Relaxed structures: Mn3Fe2Co2

Films of Mn3Fe2Co2 with (11-20) faces were cut to different thicknesses. Each has the bulk's composition, and bare surfaces. The in-plane lattice was held at the bulk's, and all atoms relaxed.

Mn3Fe2Co2 (R3m), relaxed in PBEsol:
{"group": "R3m", "cell": {"a": 2.419, "c": 41.681}, "sites": [["Co", "3a", 0, 0, 0.4288], ["Co", "3a", 0, 0, 0.857], ["Fe", "3a", 0, 0, 0.2853], ["Fe", "3a", 0, 0, 0.7136], ["Mn", "3a", 0, 0, 0.0008], ["Mn", "3a", 0, 0, 0.1426], ["Mn", "3a", 0, 0, 0.572]]}

The (11-20) surface of Mn3Fe2Co2 (R3m), 3.6 Å film, spin-polarized, relaxed in PBEsol (doubtful):
21
Lattice="13.9631 0.0001 0 -0.4192 4.1691 0 0 0 15.4193" pbc="T T F"
Mn 7.784 1.425 6.341
Mn -0.129 2.238 6.351
Mn 3.658 3.876 6.358
Fe 11.508 3.171 6.524
Co 9.968 0.286 6.587
Fe 1.902 0.93 6.587
Co 5.717 2.674 6.567
Mn 13.943 0.069 7.71
Co 5.918 0.584 7.71
Fe 11.907 1.141 7.71
Mn 3.831 1.794 7.71
Co 9.659 2.347 7.71
Fe 1.76 3.03 7.71
Mn 7.603 3.528 7.71
Co 9.968 0.286 8.832
Fe 1.902 0.93 8.832
Co 5.717 2.674 8.853
Fe 11.508 3.171 8.896
Mn 7.784 1.425 9.079
Mn -0.129 2.238 9.069
Mn 3.658 3.876 9.062

The (11-20) surface of Mn3Fe2Co2 (R3m), 4.8 Å film, spin-polarized, relaxed in PBEsol (doubtful):
28
Lattice="13.9631 0.0001 0 -0.4192 4.1691 0 0 0 16.629" pbc="T T F"
Mn -0.169 2.124 6.363
Mn 7.868 1.516 6.453
Fe 11.647 3.391 6.527
Mn 3.61 3.814 6.459
Co 9.99 0.326 6.587
Fe 1.828 0.73 6.584
Co 5.72 2.655 6.631
Co 5.921 0.573 7.641
Fe 11.853 1.297 7.642
Mn 3.776 1.711 7.581
Mn 7.626 3.615 7.585
Co 9.74 2.435 7.681
Fe 1.687 2.894 7.73
Mn 13.921 0.019 7.774
Co 9.95 0.35 8.948
Fe 1.897 0.809 8.899
Mn 13.711 2.103 8.855
Mn 7.835 1.53 9.044
Co 5.712 2.658 8.988
Fe 11.643 3.381 8.987
Mn 3.566 3.796 9.048
Co 5.93 0.571 9.998
Co 9.78 2.41 10.042
Fe 1.618 2.815 10.045
Fe 11.856 1.306 10.102
Mn 3.82 1.73 10.17
Mn 7.659 3.6 10.176
Mn 0.04 0.039 10.266

The (11-20) surface of Mn3Fe2Co2 (R3m), 6.0 Å film, spin-polarized, relaxed in PBEsol (doubtful):
35
Lattice="13.9631 0.0001 0 -0.4192 4.1691 0 0 0 17.8387" pbc="T T F"
Mn 7.867 1.479 6.415
Mn 3.623 3.828 6.439
Mn -0.211 2.128 6.486
Fe 11.629 3.318 6.502
Co 9.985 0.282 6.579
Fe 1.862 0.885 6.561
Co 5.734 2.662 6.589
Fe 11.855 1.228 7.637
Mn 7.61 3.571 7.645
Mn 13.945 0.032 7.724
Co 5.925 0.587 7.69
Mn 3.809 1.769 7.654
Co 9.738 2.382 7.674
Fe 1.66 2.973 7.719
Co 9.91 0.293 8.919
Fe 1.934 0.893 8.919
Mn 7.84 1.485 8.919
Mn 13.749 2.104 8.919
Co 5.71 2.653 8.919
Fe 11.617 3.288 8.919
Mn 3.6 3.831 8.919
Mn 13.945 0.032 10.115
Co 5.925 0.587 10.149
Fe 1.66 2.973 10.12
Fe 11.855 1.228 10.202
Mn 3.809 1.769 10.184
Co 9.738 2.382 10.164
Mn 7.61 3.571 10.194
Co 5.734 2.662 11.249
Co 9.985 0.282 11.26
Fe 1.862 0.885 11.278
Fe 11.629 3.318 11.337
Mn 7.867 1.479 11.423
Mn -0.211 2.128 11.353
Mn 3.623 3.828 11.399
